Relaxed structures: GdNiO2

In GdNiO2, every Gd atom was replaced by La or Er. Each began in the structure of GdNiO2, and the atoms and the lattice relaxed within its symmetry.

LaNiO2 (R-3m), held on the lattice of GdNiO2, spin-polarized, relaxed in PBEsol (VASP):
{"group": "R-3m", "cell": {"a": 3.623, "c": 16.427}, "sites": [["La", "3a", 0, 0, 0], ["Ni", "3b", 0, 0, 0.5], ["O", "6c", 0, 0, 0.3947]]}
